Relaxed structures: CuGaSe2

In CuGaSe2, every Se atom was replaced by S or Te. Each began in the structure of CuGaSe2, and the atoms and the lattice relaxed within its symmetry.

CuGaSe2 (P-4m2), relaxed in HSE06 (our DFT code):
{"group": "P-4m2", "cell": {"a": 3.934, "c": 5.714}, "sites": [["Cu", "1a", 0, 0, 0], ["Ga", "1c", 0.5, 0.5, 0.5], ["Se", "2g", 0, 0.5, 0.2473]]}

CuGaSe2 (P-4m2), relaxed in rVV10 (VASP):
{"group": "P-4m2", "cell": {"a": 4.022, "c": 5.727}, "sites": [["Cu", "1a", 0, 0, 0], ["Ga", "1c", 0.5, 0.5, 0.5], ["Se", "2g", 0, 0.5, 0.2398]]}

CuGaSe2 (P-4m2), relaxed in mBEEF (VASP):
{"group": "P-4m2", "cell": {"a": 3.952, "c": 5.636}, "sites": [["Cu", "1a", 0, 0, 0], ["Ga", "1c", 0.5, 0.5, 0.5], ["Se", "2g", 0, 0.5, 0.2429]]}

CuGaSe2 (P-4m2), relaxed in B3PW91 (VASP):
{"group": "P-4m2", "cell": {"a": 3.942, "c": 5.731}, "sites": [["Cu", "1a", 0, 0, 0], ["Ga", "1c", 0.5, 0.5, 0.5], ["Se", "2g", 0, 0.5, 0.2467]]}

CuGaSe2 (P-4m2), relaxed in LDA (SIESTA):
{"group": "P-4m2", "cell": {"a": 3.927, "c": 5.571}, "sites": [["Cu", "1a", 0, 0, 0], ["Ga", "1c", 0.5, 0.5, 0.5], ["Se", "2g", 0, 0.5, 0.2394]]}

CuGaS2 (P-4m2), relaxed in HSE06 (our DFT code):
{"group": "P-4m2", "cell": {"a": 3.728, "c": 5.44}, "sites": [["Cu", "1a", 0, 0, 0], ["Ga", "1c", 0.5, 0.5, 0.5], ["S", "2g", 0, 0.5, 0.2514]]}

CuGaS2 (P-4m2), relaxed in PBEsol (our DFT code):
{"group": "P-4m2", "cell": {"a": 3.708, "c": 5.311}, "sites": [["Cu", "1a", 0, 0, 0], ["Ga", "1c", 0.5, 0.5, 0.5], ["S", "2g", 0, 0.5, 0.2425]]}

CuGaS2 (P-4m2), relaxed in rVV10 (VASP):
{"group": "P-4m2", "cell": {"a": 3.781, "c": 5.442}, "sites": [["Cu", "1a", 0, 0, 0], ["Ga", "1c", 0.5, 0.5, 0.5], ["S", "2g", 0, 0.5, 0.2449]]}

CuGaS2 (P-4m2), relaxed in mBEEF (VASP):
{"group": "P-4m2", "cell": {"a": 3.72, "c": 5.389}, "sites": [["Cu", "1a", 0, 0, 0], ["Ga", "1c", 0.5, 0.5, 0.5], ["S", "2g", 0, 0.5, 0.2483]]}

CuGaS2 (P-4m2), relaxed in B3PW91 (VASP):
{"group": "P-4m2", "cell": {"a": 3.734, "c": 5.457}, "sites": [["Cu", "1a", 0, 0, 0], ["Ga", "1c", 0.5, 0.5, 0.5], ["S", "2g", 0, 0.5, 0.2512]]}

CuGaS2 (P-4m2), relaxed in LDA (SIESTA):
{"group": "P-4m2", "cell": {"a": 3.696, "c": 5.281}, "sites": [["Cu", "1a", 0, 0, 0], ["Ga", "1c", 0.5, 0.5, 0.5], ["S", "2g", 0, 0.5, 0.2417]]}

CuGaTe2 (P-4m2), relaxed in HSE06 (our DFT code):
{"group": "P-4m2", "cell": {"a": 4.26, "c": 6.084}, "sites": [["Cu", "1a", 0, 0, 0], ["Ga", "1c", 0.5, 0.5, 0.5], ["Te", "2g", 0, 0.5, 0.2396]]}

CuGaTe2 (P-4m2), relaxed in B3PW91 (VASP):
{"group": "P-4m2", "cell": {"a": 4.266, "c": 6.103}, "sites": [["Cu", "1a", 0, 0, 0], ["Ga", "1c", 0.5, 0.5, 0.5], ["Te", "2g", 0, 0.5, 0.2391]]}

CuGaS2 (P-4m2), held on the lattice of CuGaSe2, relaxed in HSE06 (our DFT code):
{"group": "P-4m2", "cell": {"a": 3.935, "c": 5.714}, "sites": [["Cu", "1a", 0, 0, 0], ["Ga", "1c", 0.5, 0.5, 0.5], ["S", "2g", 0, 0.5, 0.2598]]}

CuGaS2 (P-4m2), held on the lattice of CuGaSe2, relaxed in PBEsol (our DFT code):
{"group": "P-4m2", "cell": {"a": 3.924, "c": 5.582}, "sites": [["Cu", "1a", 0, 0, 0], ["Ga", "1c", 0.5, 0.5, 0.5], ["S", "2g", 0, 0.5, 0.2452]]}

CuGaS2 (P-4m2), held on the lattice of CuGaSe2, relaxed in r2SCAN (our DFT code):
{"group": "P-4m2", "cell": {"a": 3.929, "c": 5.646}, "sites": [["Cu", "1a", 0, 0, 0], ["Ga", "1c", 0.5, 0.5, 0.5], ["S", "2g", 0, 0.5, 0.2519]]}

CuGaS2 (P-4m2), held on the lattice of CuGaSe2, relaxed in mBEEF (VASP):
{"group": "P-4m2", "cell": {"a": 3.952, "c": 5.636}, "sites": [["Cu", "1a", 0, 0, 0], ["Ga", "1c", 0.5, 0.5, 0.5], ["S", "2g", 0, 0.5, 0.2541]]}

CuGaS2 (P-4m2), held on the lattice of CuGaSe2, relaxed in B3PW91 (VASP):
{"group": "P-4m2", "cell": {"a": 3.94, "c": 5.729}, "sites": [["Cu", "1a", 0, 0, 0], ["Ga", "1c", 0.5, 0.5, 0.5], ["S", "2g", 0, 0.5, 0.2588]]}
